Relaxed structures: MgLa3Al2

In MgLa3Al2, one La atom in 18 (next to 4 Al and 4 Mg) was replaced by Sr, Zr or Ce. All runs used one cell of 36 atoms, in which the atoms and the lattice relaxed.

MgLa3Al2 (P-3m1), relaxed in r2SCAN+SOC:
{"group": "P-3m1", "cell": {"a": 5.46, "c": 13.392}, "sites": [["Al", "1a", 0, 0, 0], ["Al", "1b", 0, 0, 0.5], ["Al", "2d", "1/3", "2/3", 0.8251], ["La", "2c", 0, 0, 0.2421], ["La", "2d", "1/3", "2/3", 0.0752], ["La", "2d", "1/3", "2/3", 0.5819], ["Mg", "2d", "1/3", "2/3", 0.3285]]}

Sr substituting for La (next to 4 Al and 4 Mg) in MgLa3Al2 (P-3m1), 1 in 18, relaxed in r2SCAN:
{"group": "P31m", "cell": {"a": 9.478, "c": 13.422}, "sites": [["Al", "1a", 0, 0, 0.8325], ["Al", "2b", "1/3", "2/3", 0.8232], ["Al", "3c", 0, 0.3292, 0.9991], ["Al", "3c", 0, 0.3388, 0.4969], ["Al", "3c", 0, 0.6683, 0.1755], ["La", "1a", 0, 0, 0.0771], ["La", "2b", "1/3", "2/3", 0.0752], ["La", "2b", "1/3", "2/3", 0.5814], ["La", "3c", 0, 0.3255, 0.7574], ["La", "3c", 0, 0.3359, 0.2404], ["La", "3c", 0, 0.662, 0.9263], ["La", "3c", 0, 0.6714, 0.4183], ["Mg", "1a", 0, 0, 0.3259], ["Mg", "2b", "1/3", "2/3", 0.3296], ["Mg", "3c", 0, 0.6584, 0.6736], ["Sr", "1a", 0, 0, 0.583]]}

Sr substituting for La (next to 4 Al and 4 Mg) in MgLa3Al2 (P-3m1), 1 in 18, relaxed in PBEsol:
{"group": "P31m", "cell": {"a": 9.314, "c": 13.18}, "sites": [["Al", "1a", 0, 0, 0.8335], ["Al", "2b", "1/3", "2/3", 0.8253], ["Al", "3c", 0, 0.3296, 0.9991], ["Al", "3c", 0, 0.3385, 0.4973], ["Al", "3c", 0, 0.668, 0.1737], ["La", "1a", 0, 0, 0.078], ["La", "2b", "1/3", "2/3", 0.0763], ["La", "2b", "1/3", "2/3", 0.582], ["La", "3c", 0, 0.327, 0.7566], ["La", "3c", 0, 0.3351, 0.2415], ["La", "3c", 0, 0.6629, 0.9251], ["La", "3c", 0, 0.6703, 0.4176], ["Mg", "1a", 0, 0, 0.3273], ["Mg", "2b", "1/3", "2/3", 0.3304], ["Mg", "3c", 0, 0.6599, 0.6724], ["Sr", "1a", 0, 0, 0.5833]]}

Sr substituting for La (next to 4 Al and 4 Mg) in MgLa3Al2 (P-3m1), 1 in 18, relaxed in r2SCAN+SOC:
{"group": "P31m", "cell": {"a": 9.476, "c": 13.419}, "sites": [["Al", "1a", 0, 0, 0.8326], ["Al", "2b", "1/3", "2/3", 0.8232], ["Al", "3c", 0, 0.3293, 0.9992], ["Al", "3c", 0, 0.3388, 0.497], ["Al", "3c", 0, 0.6683, 0.1754], ["La", "1a", 0, 0, 0.0771], ["La", "2b", "1/3", "2/3", 0.0752], ["La", "2b", "1/3", "2/3", 0.5815], ["La", "3c", 0, 0.3255, 0.7573], ["La", "3c", 0, 0.3359, 0.2405], ["La", "3c", 0, 0.662, 0.9262], ["La", "3c", 0, 0.6715, 0.4183], ["Mg", "1a", 0, 0, 0.3258], ["Mg", "2b", "1/3", "2/3", 0.3297], ["Mg", "3c", 0, 0.6584, 0.6735], ["Sr", "1a", 0, 0, 0.5829]]}

Zr substituting for La (next to 4 Al and 4 Mg) in MgLa3Al2 (P-3m1), 1 in 18, relaxed in r2SCAN:
{"group": "P31m", "cell": {"a": 9.393, "c": 13.274}, "sites": [["Al", "1a", 0, 0, 0.806], ["Al", "2b", "1/3", "2/3", 0.8278], ["Al", "3c", 0, 0.2992, 0.5053], ["Al", "3c", 0, 0.3385, 0.9986], ["Al", "3c", 0, 0.6601, 0.177], ["La", "1a", 0, 0, 0.0746], ["La", "2b", "1/3", "2/3", 0.0735], ["La", "2b", "1/3", "2/3", 0.5807], ["La", "3c", 0, 0.3242, 0.2423], ["La", "3c", 0, 0.3471, 0.7545], ["La", "3c", 0, 0.6479, 0.4219], ["La", "3c", 0, 0.6744, 0.9246], ["Mg", "1a", 0, 0, 0.3545], ["Mg", "2b", "1/3", "2/3", 0.3209], ["Mg", "3c", 0, 0.6951, 0.6675], ["Zr", "1a", 0, 0, 0.5843]]}

Zr substituting for La (next to 4 Al and 4 Mg) in MgLa3Al2 (P-3m1), 1 in 18, relaxed in PBEsol:
{"group": "P31m", "cell": {"a": 9.241, "c": 13.049}, "sites": [["Al", "1a", 0, 0, 0.8096], ["Al", "2b", "1/3", "2/3", 0.8285], ["Al", "3c", 0, 0.3025, 0.5048], ["Al", "3c", 0, 0.3377, 0.9989], ["Al", "3c", 0, 0.6623, 0.175], ["La", "1a", 0, 0, 0.0749], ["La", "2b", "1/3", "2/3", 0.0746], ["La", "2b", "1/3", "2/3", 0.5806], ["La", "3c", 0, 0.3268, 0.2434], ["La", "3c", 0, 0.3444, 0.7542], ["La", "3c", 0, 0.6508, 0.4214], ["La", "3c", 0, 0.6729, 0.9236], ["Mg", "1a", 0, 0, 0.3514], ["Mg", "2b", "1/3", "2/3", 0.3228], ["Mg", "3c", 0, 0.6909, 0.6676], ["Zr", "1a", 0, 0, 0.5848]]}

Zr substituting for La (next to 4 Al and 4 Mg) in MgLa3Al2 (P-3m1), 1 in 18, relaxed in r2SCAN+SOC:
{"group": "P31m", "cell": {"a": 9.391, "c": 13.275}, "sites": [["Al", "1a", 0, 0, 0.8059], ["Al", "2b", "1/3", "2/3", 0.8278], ["Al", "3c", 0, 0.2994, 0.5052], ["Al", "3c", 0, 0.3385, 0.9986], ["Al", "3c", 0, 0.6601, 0.1769], ["La", "1a", 0, 0, 0.0747], ["La", "2b", "1/3", "2/3", 0.0736], ["La", "2b", "1/3", "2/3", 0.5808], ["La", "3c", 0, 0.3243, 0.2423], ["La", "3c", 0, 0.3471, 0.7545], ["La", "3c", 0, 0.6482, 0.4219], ["La", "3c", 0, 0.6744, 0.9245], ["Mg", "1a", 0, 0, 0.3544], ["Mg", "2b", "1/3", "2/3", 0.3211], ["Mg", "3c", 0, 0.6951, 0.6674], ["Zr", "1a", 0, 0, 0.5841]]}
